Relaxed structures: Ta3Sn

One point defect at a time was put into Ta3Sn: Sn vacancy; Ta-on-Sn antisite; Sn-on-Ta antisite (site 2 of 2). The perfect cell has 32 atoms. Its lattice was held, and the atoms relaxed.

Ta3Sn (P4/mmm), relaxed in r2SCAN:
{"group": "P4/mmm", "cell": {"a": 4.442, "c": 3.757}, "sites": [["Sn", "1c", 0.5, 0.5, 0], ["Ta", "1a", 0, 0, 0], ["Ta", "2e", 0, 0.5, 0.5]]}

Ta3Sn (P4/mmm), relaxed in PBEsol:
{"group": "P4/mmm", "cell": {"a": 4.438, "c": 3.69}, "sites": [["Sn", "1c", 0.5, 0.5, 0], ["Ta", "1a", 0, 0, 0], ["Ta", "2e", 0, 0.5, 0.5]]}

Ta3Sn (P4/mmm), relaxed in r2SCAN+SOC:
{"group": "P4/mmm", "cell": {"a": 4.446, "c": 3.746}, "sites": [["Sn", "1c", 0.5, 0.5, 0], ["Ta", "1a", 0, 0, 0], ["Ta", "2e", 0, 0.5, 0.5]]}

A neutral Sn vacancy in Ta3Sn (P4/mmm), 32-atom cell, relaxed in r2SCAN:
{"group": "I4/mmm", "cell": {"a": 8.883, "c": 15.029}, "sites": [["Sn", "2b", 0, 0, 0.5], ["Sn", "4c", 0, 0.5, 0], ["Sn", "4d", 0, 0.5, 0.25], ["Sn", "4e", 0, 0, 0.2494], ["Ta", "8f", 0.25, 0.25, 0.25], ["Ta", "8h", 0.2469, 0.2469, 0.5], ["Ta", "16n", 0, 0.2398, 0.1188], ["Ta", "16n", 0, 0.2487, 0.3743]]}

A neutral Sn vacancy in Ta3Sn (P4/mmm), 32-atom cell, relaxed in PBEsol:
{"group": "I4/mmm", "cell": {"a": 8.876, "c": 14.759}, "sites": [["Sn", "2a", 0, 0, 0], ["Sn", "4c", 0, 0.5, 0], ["Sn", "4d", 0, 0.5, 0.25], ["Sn", "4e", 0, 0, 0.2502], ["Ta", "8f", 0.25, 0.25, 0.25], ["Ta", "8h", 0.2467, 0.2467, 0], ["Ta", "16n", 0, 0.2389, 0.3816], ["Ta", "16n", 0, 0.2487, 0.1257]]}

A neutral Sn vacancy in Ta3Sn (P4/mmm), 32-atom cell, relaxed in r2SCAN+SOC:
{"group": "I4/mmm", "cell": {"a": 8.891, "c": 14.982}, "sites": [["Sn", "2b", 0, 0, 0.5], ["Sn", "4c", 0, 0.5, 0], ["Sn", "4d", 0, 0.5, 0.25], ["Sn", "4e", 0, 0, 0.2499], ["Ta", "8f", 0.25, 0.25, 0.25], ["Ta", "8h", 0.247, 0.247, 0.5], ["Ta", "16n", 0, 0.2398, 0.1192], ["Ta", "16n", 0, 0.2491, 0.3745]]}

A neutral Ta-on-Sn antisite in Ta3Sn (P4/mmm), 32-atom cell, relaxed in r2SCAN:
{"group": "I4/mmm", "cell": {"a": 8.883, "c": 15.029}, "sites": [["Sn", "2b", 0, 0, 0.5], ["Sn", "4c", 0, 0.5, 0], ["Sn", "4d", 0, 0.5, 0.25], ["Sn", "4e", 0, 0, 0.2447], ["Ta", "2a", 0, 0, 0], ["Ta", "8f", 0.25, 0.25, 0.25], ["Ta", "8h", 0.2443, 0.2443, 0.5], ["Ta", "16n", 0, 0.2469, 0.3736], ["Ta", "16n", 0, 0.2498, 0.1205]]}

A neutral Ta-on-Sn antisite in Ta3Sn (P4/mmm), 32-atom cell, relaxed in PBEsol:
{"group": "I4/mmm", "cell": {"a": 8.876, "c": 14.759}, "sites": [["Sn", "2a", 0, 0, 0], ["Sn", "4c", 0, 0.5, 0], ["Sn", "4d", 0, 0.5, 0.25], ["Sn", "4e", 0, 0, 0.2556], ["Ta", "2b", 0, 0, 0.5], ["Ta", "8f", 0.25, 0.25, 0.25], ["Ta", "8h", 0.2445, 0.2445, 0], ["Ta", "16n", 0, 0.2467, 0.1266], ["Ta", "16n", 0, 0.2496, 0.3798]]}

A neutral Ta-on-Sn antisite in Ta3Sn (P4/mmm), 32-atom cell, relaxed in r2SCAN+SOC:
{"group": "I4/mmm", "cell": {"a": 8.891, "c": 14.982}, "sites": [["Sn", "2b", 0, 0, 0.5], ["Sn", "4c", 0, 0.5, 0], ["Sn", "4d", 0, 0.5, 0.25], ["Sn", "4e", 0, 0, 0.2447], ["Ta", "2a", 0, 0, 0], ["Ta", "8f", 0.25, 0.25, 0.25], ["Ta", "8h", 0.2445, 0.2445, 0.5], ["Ta", "16n", 0, 0.2469, 0.3735], ["Ta", "16n", 0, 0.2499, 0.1207]]}

A neutral Sn-on-Ta antisite (site 2 of 2) in Ta3Sn (P4/mmm), 32-atom cell, relaxed in r2SCAN:
{"group": "Immm", "cell": {"a": 8.883, "b": 8.883, "c": 15.029}, "sites": [["Sn", "2a", 0, 0, 0], ["Sn", "8l", 0, 0.25, 0.3773], ["Sn", "8l", 0, 0.257, 0.1297], ["Ta", "2b", 0, 0.5, 0.5], ["Ta", "2c", 0, 0, 0.5], ["Ta", "2d", 0, 0.5, 0], ["Ta", "4i", 0, 0, 0.255], ["Ta", "4j", 0, 0.5, 0.2558], ["Ta", "8k", 0.25, 0.25, 0.25], ["Ta", "8m", 0.2473, 0, 0.1259], ["Ta", "8m", 0.2499, 0.5, 0.125], ["Ta", "8n", 0.2446, 0.2537, 0]]}

A neutral Sn-on-Ta antisite (site 2 of 2) in Ta3Sn (P4/mmm), 32-atom cell, relaxed in PBEsol:
{"group": "Immm", "cell": {"a": 8.876, "b": 8.876, "c": 14.759}, "sites": [["Sn", "2a", 0, 0, 0], ["Sn", "8l", 0, 0.2498, 0.3772], ["Sn", "8l", 0, 0.2571, 0.1296], ["Ta", "2b", 0, 0.5, 0.5], ["Ta", "2c", 0, 0, 0.5], ["Ta", "2d", 0, 0.5, 0], ["Ta", "4i", 0, 0, 0.2547], ["Ta", "4j", 0, 0.5, 0.2559], ["Ta", "8k", 0.25, 0.25, 0.25], ["Ta", "8m", 0.2479, 0, 0.1261], ["Ta", "8m", 0.2499, 0.5, 0.1253], ["Ta", "8n", 0.245, 0.2541, 0]]}

A neutral Sn-on-Ta antisite (site 2 of 2) in Ta3Sn (P4/mmm), 32-atom cell, relaxed in r2SCAN+SOC:
{"group": "Immm", "cell": {"a": 8.891, "b": 8.891, "c": 14.982}, "sites": [["Sn", "2a", 0, 0, 0], ["Sn", "8l", 0, 0.2498, 0.3773], ["Sn", "8l", 0, 0.2573, 0.1297], ["Ta", "2b", 0, 0.5, 0.5], ["Ta", "2c", 0, 0, 0.5], ["Ta", "2d", 0, 0.5, 0], ["Ta", "4i", 0, 0, 0.2548], ["Ta", "4j", 0, 0.5, 0.2561], ["Ta", "8k", 0.25, 0.25, 0.25], ["Ta", "8m", 0.2474, 0, 0.1258], ["Ta", "8m", 0.2498, 0.5, 0.1251], ["Ta", "8n", 0.2447, 0.2538, 0]]}
